Relaxed structures: CuInAl4O8

One point defect at a time was put into CuInAl4O8: Cu-on-Al antisite; In-on-Al antisite; Cu vacancy. The perfect cell has 56 atoms. Its lattice was held, and the atoms relaxed.

CuInAl4O8 (F-43m), relaxed in r2SCAN+D3(BJ):
{"group": "F-43m", "cell": {"a": 8.194}, "sites": [["Al", "16e", 0.1284, 0.1284, 0.1284], ["Cu", "4b", 0, 0, 0.5], ["In", "4d", 0.25, 0.25, 0.75], ["O", "16e", 0.107, 0.107, 0.893], ["O", "16e", 0.1415, 0.1415, 0.3585]]}

A neutral Cu-on-Al antisite in CuInAl4O8 (F-43m), 56-atom cell, spin-polarized, relaxed in r2SCAN:
{"group": "R3m", "cell": {"a": 11.621, "c": 14.233}, "sites": [["Al", "9b", 0.0002, 0.5001, 0.8718], ["Al", "9b", 0.0843, 0.1686, 0.0454], ["Al", "9b", 0.1616, 0.0808, 0.7048], ["Al", "18c", 0.0843, 0.4137, 0.0433], ["Cu", "3a", 0, 0, 0.4934], ["Cu", "3a", 0, 0, 0.8686], ["Cu", "9b", 0.0106, 0.5053, 0.5027], ["In", "3a", 0, 0, 0.2556], ["In", "9b", 0.168, 0.3361, 0.5834], ["O", "3a", 0, 0, 0.1136], ["O", "3a", 0, 0, 0.6354], ["O", "9b", 0.0771, 0.1541, 0.7731], ["O", "9b", 0.0956, 0.1912, 0.2988], ["O", "9b", 0.1498, 0.0749, 0.9762], ["O", "9b", 0.167, 0.334, 0.9749], ["O", "9b", 0.1673, 0.3347, 0.4402], ["O", "9b", 0.1891, 0.0945, 0.4522], ["O", "18c", 0.0213, 0.2618, 0.1217], ["O", "18c", 0.0942, 0.4032, 0.2955]]}

A neutral Cu-on-Al antisite in CuInAl4O8 (F-43m), 56-atom cell, spin-polarized, relaxed in PBEsol:
{"group": "R3m", "cell": {"a": 11.634, "c": 14.249}, "sites": [["Al", "9b", 0.0002, 0.5001, 0.8718], ["Al", "9b", 0.0845, 0.1689, 0.0452], ["Al", "9b", 0.1616, 0.0808, 0.7052], ["Al", "18c", 0.0843, 0.4137, 0.0433], ["Cu", "3a", 0, 0, 0.494], ["Cu", "3a", 0, 0, 0.8688], ["Cu", "9b", 0.0107, 0.5053, 0.5027], ["In", "3a", 0, 0, 0.2551], ["In", "9b", 0.1682, 0.3363, 0.5834], ["O", "3a", 0, 0, 0.1132], ["O", "3a", 0, 0, 0.6353], ["O", "9b", 0.0771, 0.1543, 0.7739], ["O", "9b", 0.0956, 0.1912, 0.2987], ["O", "9b", 0.1492, 0.0746, 0.9755], ["O", "9b", 0.1671, 0.3343, 0.9745], ["O", "9b", 0.1672, 0.3345, 0.4402], ["O", "9b", 0.1881, 0.094, 0.4524], ["O", "18c", 0.0208, 0.2615, 0.1217], ["O", "18c", 0.0942, 0.4034, 0.2956]]}

A neutral Cu-on-Al antisite in CuInAl4O8 (F-43m), 56-atom cell, spin-polarized, relaxed in r2SCAN+D3(BJ):
{"group": "R3m", "cell": {"a": 11.588, "c": 14.193}, "sites": [["Al", "9b", 0.0002, 0.5001, 0.8719], ["Al", "9b", 0.0843, 0.1686, 0.0454], ["Al", "9b", 0.1616, 0.0808, 0.7047], ["Al", "18c", 0.0842, 0.4137, 0.0433], ["Cu", "3a", 0, 0, 0.4932], ["Cu", "3a", 0, 0, 0.8686], ["Cu", "9b", 0.0106, 0.5053, 0.5028], ["In", "3a", 0, 0, 0.2557], ["In", "9b", 0.1681, 0.3361, 0.5833], ["O", "3a", 0, 0, 0.1137], ["O", "3a", 0, 0, 0.6352], ["O", "9b", 0.0771, 0.1543, 0.7731], ["O", "9b", 0.0956, 0.1913, 0.2988], ["O", "9b", 0.1497, 0.0748, 0.9761], ["O", "9b", 0.167, 0.334, 0.9748], ["O", "9b", 0.1674, 0.3347, 0.4402], ["O", "9b", 0.189, 0.0945, 0.4523], ["O", "18c", 0.0211, 0.2616, 0.1217], ["O", "18c", 0.0941, 0.4032, 0.2955]]}

A neutral In-on-Al antisite in CuInAl4O8 (F-43m), 56-atom cell, relaxed in r2SCAN:
{"group": "R3m", "cell": {"a": 11.621, "c": 14.233}, "sites": [["Al", "9b", 0.0019, 0.5009, 0.8715], ["Al", "9b", 0.0853, 0.1707, 0.0508], ["Al", "9b", 0.1623, 0.0812, 0.698], ["Al", "18c", 0.0835, 0.4128, 0.044], ["Cu", "3a", 0, 0, 0.4844], ["Cu", "9b", 0.02, 0.51, 0.5096], ["In", "3a", 0, 0, 0.2594], ["In", "3a", 0, 0, 0.8709], ["In", "9b", 0.1674, 0.3347, 0.5818], ["O", "3a", 0, 0, 0.1159], ["O", "3a", 0, 0, 0.6298], ["O", "9b", 0.0009, 0.5005, 0.6443], ["O", "9b", 0.0767, 0.1533, 0.7666], ["O", "9b", 0.0962, 0.1924, 0.2992], ["O", "9b", 0.1504, 0.0752, 0.9782], ["O", "9b", 0.1682, 0.3364, 0.4389], ["O", "9b", 0.1907, 0.0954, 0.4528], ["O", "18c", 0.02, 0.261, 0.1225], ["O", "18c", 0.0936, 0.4028, 0.2943]]}

A neutral In-on-Al antisite in CuInAl4O8 (F-43m), 56-atom cell, relaxed in PBEsol:
{"group": "R3m", "cell": {"a": 11.634, "c": 14.249}, "sites": [["Al", "9b", 0.0016, 0.5008, 0.8714], ["Al", "9b", 0.0853, 0.1707, 0.0509], ["Al", "9b", 0.1623, 0.0811, 0.6981], ["Al", "18c", 0.0834, 0.4127, 0.0439], ["Cu", "3a", 0, 0, 0.4844], ["Cu", "9b", 0.0207, 0.5103, 0.5099], ["In", "3a", 0, 0, 0.2599], ["In", "3a", 0, 0, 0.8711], ["In", "9b", 0.1676, 0.3353, 0.5815], ["O", "3a", 0, 0, 0.1163], ["O", "3a", 0, 0, 0.6296], ["O", "9b", 0.0009, 0.5005, 0.6438], ["O", "9b", 0.0771, 0.1541, 0.7668], ["O", "9b", 0.0964, 0.1927, 0.299], ["O", "9b", 0.1504, 0.0752, 0.9786], ["O", "9b", 0.1683, 0.3366, 0.4386], ["O", "9b", 0.19, 0.095, 0.4527], ["O", "18c", 0.0193, 0.2609, 0.1227], ["O", "18c", 0.0935, 0.403, 0.2942]]}

A neutral In-on-Al antisite in CuInAl4O8 (F-43m), 56-atom cell, relaxed in r2SCAN+D3(BJ):
{"group": "R3m", "cell": {"a": 11.588, "c": 14.193}, "sites": [["Al", "9b", 0.002, 0.501, 0.8716], ["Al", "9b", 0.0853, 0.1705, 0.0508], ["Al", "9b", 0.1624, 0.0812, 0.6978], ["Al", "18c", 0.0834, 0.4127, 0.044], ["Cu", "3a", 0, 0, 0.4842], ["Cu", "9b", 0.0199, 0.51, 0.5096], ["In", "3a", 0, 0, 0.2595], ["In", "3a", 0, 0, 0.8709], ["In", "9b", 0.1674, 0.3348, 0.5818], ["O", "3a", 0, 0, 0.116], ["O", "3a", 0, 0, 0.6294], ["O", "9b", 0.001, 0.5005, 0.6443], ["O", "9b", 0.0768, 0.1536, 0.7664], ["O", "9b", 0.0962, 0.1924, 0.2992], ["O", "9b", 0.1504, 0.0752, 0.9783], ["O", "9b", 0.1683, 0.3365, 0.4389], ["O", "9b", 0.1907, 0.0954, 0.4529], ["O", "18c", 0.0197, 0.2608, 0.1226], ["O", "18c", 0.0935, 0.4027, 0.2942]]}

A neutral Cu vacancy in CuInAl4O8 (F-43m), 56-atom cell, spin-polarized, relaxed in PBEsol:
{"group": "P-43m", "cell": {"a": 8.227}, "sites": [["Al", "4e", 0.1279, 0.1279, 0.1279], ["Al", "12i", 0.1319, 0.3722, 0.3722], ["Cu", "3d", 0, 0, 0.5], ["In", "4e", 0.2513, 0.2513, 0.7487], ["O", "4e", 0.1075, 0.1075, 0.8925], ["O", "4e", 0.357, 0.357, 0.357], ["O", "12i", 0.106, 0.3923, 0.6077], ["O", "12i", 0.1387, 0.1387, 0.3583]]}

A neutral Cu vacancy in CuInAl4O8 (F-43m), 56-atom cell, spin-polarized, relaxed in r2SCAN+D3(BJ):
{"group": "P-43m", "cell": {"a": 8.194}, "sites": [["Al", "4e", 0.1278, 0.1278, 0.1278], ["Al", "12i", 0.1319, 0.3725, 0.3725], ["Cu", "3d", 0, 0, 0.5], ["In", "4e", 0.2515, 0.2515, 0.7485], ["O", "4e", 0.1076, 0.1076, 0.8924], ["O", "4e", 0.3572, 0.3572, 0.3572], ["O", "12i", 0.1059, 0.3924, 0.6076], ["O", "12i", 0.1391, 0.1391, 0.3578]]}
